Relaxed structures: Hf3AlCN

In Hf3AlCN, one C atom in 8 was replaced by B or Si. All runs used one cell of 48 atoms, in which the atoms and the lattice relaxed.

B substituting for C in Hf3AlCN (P-3m1), 1 in 8, relaxed in r2SCAN:
{"group": "P3m1", "cell": {"a": 6.489, "c": 19.525}, "sites": [["Al", "1c", "2/3", "1/3", 0.2469], ["Al", "1c", "2/3", "1/3", 0.7539], ["Al", "3d", 0.1659, 0.3318, 0.247], ["Al", "3d", 0.1701, 0.3403, 0.7535], ["B", "1a", 0, 0, 0.5721], ["C", "1b", "1/3", "2/3", 0.4278], ["C", "3d", 0.334, 0.167, 0.428], ["C", "3d", 0.5002, 0.0003, 0.571], ["Hf", "1a", 0, 0, 0.1316], ["Hf", "1a", 0, 0, 0.3676], ["Hf", "1b", "1/3", "2/3", 0.6309], ["Hf", "1b", "1/3", "2/3", 0.8698], ["Hf", "1c", "2/3", "1/3", 0.0001], ["Hf", "1c", "2/3", "1/3", 0.4997], ["Hf", "3d", 0.0001, 0.5001, 0.1318], ["Hf", "3d", 0.1665, 0.333, 0.0003], ["Hf", "3d", 0.1678, 0.3357, 0.4992], ["Hf", "3d", 0.3332, 0.1666, 0.8684], ["Hf", "3d", 0.3388, 0.1694, 0.6332], ["Hf", "3d", 0.5004, 0.0008, 0.367], ["N", "1a", 0, 0, 0.935], ["N", "1b", "1/3", "2/3", 0.0653], ["N", "3d", 0.3336, 0.1668, 0.0653], ["N", "3d", 0.5003, 0.0007, 0.9352]]}

B substituting for C in Hf3AlCN (P-3m1), 1 in 8, relaxed in PBEsol:
{"group": "P3m1", "cell": {"a": 6.458, "c": 19.402}, "sites": [["Al", "1c", "2/3", "1/3", 0.2468], ["Al", "1c", "2/3", "1/3", 0.754], ["Al", "3d", 0.1661, 0.3321, 0.2469], ["Al", "3d", 0.1693, 0.3386, 0.7535], ["B", "1a", 0, 0, 0.5719], ["C", "1b", "1/3", "2/3", 0.4279], ["C", "3d", 0.3338, 0.1669, 0.4282], ["C", "3d", 0.5001, 0.0003, 0.5709], ["Hf", "1a", 0, 0, 0.1306], ["Hf", "1a", 0, 0, 0.3678], ["Hf", "1b", "1/3", "2/3", 0.6308], ["Hf", "1b", "1/3", "2/3", 0.8705], ["Hf", "1c", "2/3", "1/3", 0.0001], ["Hf", "1c", "2/3", "1/3", 0.4996], ["Hf", "3d", 0.0001, 0.5001, 0.1308], ["Hf", "3d", 0.1665, 0.333, 0.0003], ["Hf", "3d", 0.1681, 0.3362, 0.4991], ["Hf", "3d", 0.3331, 0.1666, 0.8694], ["Hf", "3d", 0.3392, 0.1696, 0.6331], ["Hf", "3d", 0.5005, 0.0009, 0.3672], ["N", "1a", 0, 0, 0.9342], ["N", "1b", "1/3", "2/3", 0.0662], ["N", "3d", 0.3336, 0.1668, 0.0661], ["N", "3d", 0.5003, 0.0007, 0.9344]]}

Si substituting for C in Hf3AlCN (P-3m1), 1 in 8, relaxed in r2SCAN:
{"group": "P3m1", "cell": {"a": 6.531, "c": 19.535}, "sites": [["Al", "1c", "2/3", "1/3", 0.2456], ["Al", "1c", "2/3", "1/3", 0.7581], ["Al", "3d", 0.1637, 0.3275, 0.2461], ["Al", "3d", 0.1744, 0.3489, 0.7545], ["C", "1b", "1/3", "2/3", 0.4246], ["C", "3d", 0.3354, 0.1677, 0.4264], ["C", "3d", 0.5003, 0.0006, 0.5706], ["Hf", "1a", 0, 0, 0.1308], ["Hf", "1a", 0, 0, 0.367], ["Hf", "1b", "1/3", "2/3", 0.63], ["Hf", "1b", "1/3", "2/3", 0.872], ["Hf", "1c", "2/3", "1/3", 0.0005], ["Hf", "1c", "2/3", "1/3", 0.4992], ["Hf", "3d", 0.0007, 0.5003, 0.1315], ["Hf", "3d", 0.1664, 0.3328, 0.0007], ["Hf", "3d", 0.1733, 0.3466, 0.496], ["Hf", "3d", 0.3315, 0.1658, 0.8691], ["Hf", "3d", 0.3598, 0.1799, 0.6381], ["Hf", "3d", 0.5018, 0.0036, 0.3649], ["N", "1a", 0, 0, 0.9358], ["N", "1b", "1/3", "2/3", 0.0656], ["N", "3d", 0.334, 0.167, 0.0654], ["N", "3d", 0.501, 0.0021, 0.9359], ["Si", "1a", 0, 0, 0.5734]]}

Si substituting for C in Hf3AlCN (P-3m1), 1 in 8, relaxed in PBEsol:
{"group": "P3m1", "cell": {"a": 6.499, "c": 19.411}, "sites": [["Al", "1c", "2/3", "1/3", 0.2454], ["Al", "1c", "2/3", "1/3", 0.7585], ["Al", "3d", 0.1646, 0.3293, 0.246], ["Al", "3d", 0.1718, 0.3436, 0.7545], ["C", "1b", "1/3", "2/3", 0.4246], ["C", "3d", 0.3352, 0.1676, 0.4266], ["C", "3d", 0.5002, 0.0004, 0.5705], ["Hf", "1a", 0, 0, 0.13], ["Hf", "1a", 0, 0, 0.3672], ["Hf", "1b", "1/3", "2/3", 0.6301], ["Hf", "1b", "1/3", "2/3", 0.8725], ["Hf", "1c", "2/3", "1/3", 0.0006], ["Hf", "1c", "2/3", "1/3", 0.499], ["Hf", "3d", 0.0006, 0.5003, 0.1304], ["Hf", "3d", 0.1664, 0.3329, 0.0007], ["Hf", "3d", 0.1736, 0.3473, 0.4958], ["Hf", "3d", 0.3317, 0.1659, 0.8704], ["Hf", "3d", 0.3607, 0.1803, 0.6378], ["Hf", "3d", 0.5018, 0.0036, 0.3651], ["N", "1a", 0, 0, 0.935], ["N", "1b", "1/3", "2/3", 0.0665], ["N", "3d", 0.3338, 0.1669, 0.0663], ["N", "3d", 0.5009, 0.0018, 0.935], ["Si", "1a", 0, 0, 0.5732]]}
